Relaxed structures: Hf5Ti2C3N4

The amount of Ge in Hf5Ti2C3N4 was varied, by putting it in place of one C atom (next to 3 Hf and 3 Ti) in cells of 42 and 28 atoms. In each cell the atoms and the lattice relaxed.

Ge substituting for C (next to 3 Hf and 3 Ti) in Hf5Ti2C3N4 (R3m), 11.1% Ge, relaxed in r2SCAN:
42
Lattice="-0.0001 -5.5709 -0.0008 -4.8243 2.7853 0.0015 1.6125 -0.931 -18.2321" pbc="T T T"
N -3.213 -1.858 -17.025
N 0.003 -1.86 -17.026
N -1.603 0.926 -17.023
Hf -1.605 -2.788 -15.694
Hf -3.213 -0.002 -15.693
Hf 0.003 -0.002 -15.694
N 0.004 -3.715 -14.393
N -1.605 -0.931 -14.392
N -3.214 1.856 -14.391
Hf -3.213 -1.86 -13.119
Hf 0.004 -1.858 -13.12
Hf -1.607 0.928 -13.121
N -1.61 -2.789 -11.817
N -3.214 0.003 -11.816
N 0.007 -0.004 -11.817
Hf 0.002 -3.716 -10.43
Hf -1.606 -0.93 -10.429
Hf -3.214 1.855 -10.405
C -3.214 -1.862 -9.158
C 0.005 -1.857 -9.159
C -1.609 0.929 -9.159
Hf -1.525 -2.74 -7.779
Hf -3.214 -0.095 -7.779
Hf -0.079 0.046 -7.779
C 0.002 -3.715 -6.334
C -1.606 -0.93 -6.334
Ge -3.214 1.856 -6.184
Ti -0.197 -1.972 -5.014
Ti -3.215 -1.629 -5.013
Ti -1.409 0.813 -5.015
C -1.622 -2.794 -3.754
C -3.215 0.016 -3.753
C 0.017 -0.01 -3.753
Ti -3.215 1.856 -2.67
Ti 0 -3.716 -2.629
Ti -1.607 -0.927 -2.628
N -3.216 -1.856 -1.311
N -0.001 -1.857 -1.311
N -1.608 0.928 -1.312
Hf -1.612 -2.787 -0.093
Hf -3.217 0.004 -0.092
Hf 0.003 -0.002 -0.091

Ge substituting for C (next to 3 Hf and 3 Ti) in Hf5Ti2C3N4 (R3m), 11.1% Ge, relaxed in PBEsol:
42
Lattice="-0.0001 -5.5328 -0.0005 -4.7914 2.7663 0.0011 1.6002 -0.9239 -18.1098" pbc="T T T"
N -3.192 -1.845 -16.915
N 0.002 -1.846 -16.916
N -1.593 0.92 -16.913
Hf -1.595 -2.768 -15.596
Hf -3.192 -0.002 -15.596
Hf 0.002 -0.001 -15.596
N 0.003 -3.69 -14.302
N -1.595 -0.924 -14.302
N -3.193 1.843 -14.301
Hf -3.192 -1.846 -13.027
Hf 0.003 -1.845 -13.027
Hf -1.596 0.922 -13.029
N -1.6 -2.77 -11.729
N -3.192 0.004 -11.729
N 0.006 -0.003 -11.73
Hf 0.002 -3.69 -10.365
Hf -1.595 -0.923 -10.364
Hf -3.193 1.843 -10.343
C -3.193 -1.852 -9.08
C 0.007 -1.842 -9.081
C -1.602 0.925 -9.081
Hf -1.513 -2.72 -7.727
Hf -3.193 -0.096 -7.726
Hf -0.081 0.047 -7.726
C 0.001 -3.689 -6.28
C -1.596 -0.923 -6.279
Ge -3.193 1.843 -6.122
Ti -0.201 -1.962 -4.961
Ti -3.193 -1.611 -4.961
Ti -1.394 0.805 -4.962
C -1.622 -2.781 -3.743
C -3.194 0.029 -3.742
C 0.027 -0.016 -3.743
Ti 0 -3.69 -2.594
Ti -1.595 -0.922 -2.593
Ti -3.193 1.844 -2.633
N -3.194 -1.843 -1.334
N -0.001 -1.845 -1.334
N -1.596 0.921 -1.334
Hf -1.601 -2.768 -0.104
Hf -3.195 0.004 -0.103
Hf 0.004 -0.002 -0.102

Ge substituting for C (next to 3 Hf and 3 Ti) in Hf5Ti2C3N4 (R3m), 16.7% Ge, relaxed in r2SCAN:
28
Lattice="-1.595 2.7626 0 1.595 2.7626 0 -1.595 0.9209 -37.6548" pbc="T T T"
N -1.595 2.763 -36.739
Hf -1.595 4.604 -35.4
N 0 3.683 -34.083
Hf -1.595 2.763 -32.801
N -1.595 4.604 -31.51
Hf 0 3.683 -30.108
C -1.595 2.763 -28.792
Hf -1.595 4.604 -27.537
Ge 0 3.683 -25.341
Ti -1.595 2.763 -23.258
C -1.595 4.604 -22.212
Ti 0 3.683 -20.995
N -1.595 2.763 -19.711
Hf 0 1.842 -18.506
N 0 3.683 -17.182
Hf -1.595 2.763 -15.834
N 0 1.842 -14.534
Hf 0 3.683 -13.258
N -1.595 2.763 -11.943
Hf 0 1.842 -10.536
C 0 3.683 -9.284
Hf -1.595 2.763 -7.862
C 0 1.842 -6.547
Ti 0 3.683 -5.329
C -1.595 2.763 -4.071
Ti 0 1.842 -2.953
N 0 3.683 -1.62
Hf -1.595 2.763 -0.394

Ge substituting for C (next to 3 Hf and 3 Ti) in Hf5Ti2C3N4 (R3m), 16.7% Ge, relaxed in PBEsol:
28
Lattice="-1.5843 2.7441 0 1.5843 2.7441 0 -1.5843 0.9147 -37.4353" pbc="T T T"
N -1.584 2.744 -36.534
Hf -1.584 4.573 -35.208
N 0 3.659 -33.898
Hf -1.584 2.744 -32.614
N -1.584 4.573 -31.325
Hf 0 3.659 -29.945
C -1.584 2.744 -28.623
Hf -1.584 4.573 -27.376
Ge 0 3.659 -25.181
Ti -1.584 2.744 -23.112
C -1.584 4.573 -22.073
Ti 0 3.659 -20.855
N -1.584 2.744 -19.616
Hf 0 1.829 -18.397
N 0 3.659 -17.078
Hf -1.584 2.744 -15.744
N 0 1.829 -14.449
Hf 0 3.659 -13.17
N -1.584 2.744 -11.861
Hf 0 1.829 -10.475
C 0 3.659 -9.212
Hf -1.584 2.744 -7.813
C 0 1.829 -6.496
Ti 0 3.659 -5.291
C -1.584 2.744 -4.057
Ti 0 1.829 -2.927
N 0 3.659 -1.644
Hf -1.584 2.744 -0.405
